Crystal record: Cr2WNi9 (P-3m1)

This crystal was modelled from CrNi3 (Pm-3m) by replacing 33.3% of the Cr by W in an ordered pattern.

Method
We optimised the atoms and lattice with plane-wave r2SCAN in our DFT code, keeping the symmetry. We then ran PBEsol+SOC (VASP) on the result. For comparison we relaxed it with PBEsol (our DFT code).

Computing times, on virtual CPUs of a shared AMD EPYC server
Method | k-points | One run
r2SCAN (our DFT code) | 7×7×5 | 2.2 min on 1 CPU
PBEsol (our DFT code) | 7×7×5 | 87 s on 1 CPU
PBEsol+SOC (VASP) | 7×7×5 | not given
OFR2 (VASP) | 7×7×5 | not given
r2SCAN (our DFT code, second run) | 7×7×5 | 88 s on 1 CPU
PBEsol+DMFT (w2dynamics) | 10×10×6 | not given
One run is the wall time to compute the 12-atom cell from scratch, at fixed geometry with those k-points, plus any analysis of its bands, orbitals and charges, which differs between methods. DMFT's k-points and times are for primitive cells, which can have fewer atoms, and one run covers its bands and all the iterations of its loop.

r2SCAN tends to overstate a metal's moments. Bulk Cr2WNi9 was computed with parallel spins. At its relaxed geometry under PBEsol, the lower of two antiparallel starts ends about 70 meV per magnetic atom higher, and no other order was tried.

Structure
data_Cr2WNi9
_symmetry_space_group_name_H-M 'P-3m1'
_symmetry_Int_Tables_number 164
_cell_length_a 5.035
_cell_length_b 5.035
_cell_length_c 6.163
_cell_angle_alpha 90
_cell_angle_beta 90
_cell_angle_gamma 120
loop_
_atom_site_label
_atom_site_fract_x
_atom_site_fract_y
_atom_site_fract_z
W1 0 0 0
Cr1 0.6667 0.3333 0.3307
Ni1 0 0.5 0
Ni2 0.1661 0.3322 0.332

Stability
At 0 K, r2SCAN finds no imaginary vibration at the zone centre. Its r2SCAN energy of mixing from CrNi3 and WNi3 in the Pm-3m structure is −63 meV/atom.

Properties
Property | Method and value
Formation energy (eV/atom) | r2SCAN gives 0.007, PBEsol gives −0.011
Spin moment per atom (μB) | r2SCAN gives 0.53, PBEsol gives 0.52, PBEsol+SOC gives 0.52
Volume per atom (Å³) | r2SCAN gives 11.27, PBEsol gives 11.08
Bulk modulus (GPa) | PBEsol gives 234

It has no band gap in r2SCAN, and the states at the Fermi level are mainly Ni d and Cr d. The hybrid HSE06 in our DFT code has no result, as its electronic state failed the program's own checks. The hybrid HSE12s in our DFT code has no result, as its electronic state failed the program's own checks. Dynamical mean-field theory (PBEsol+DMFT in w2dynamics; U = 4.5 eV and J = 0.7 eV on Cr d; U = 8.5 eV and J = 0.93 eV on Ni d) describes the paramagnet at 600 K. Such results depend on U and J. The paramagnet is a bad metal, in which d electrons of Cr scatter too strongly to form quasiparticles, so it has no mass enhancement. It has unscreened d moments of up to 3.3 μB.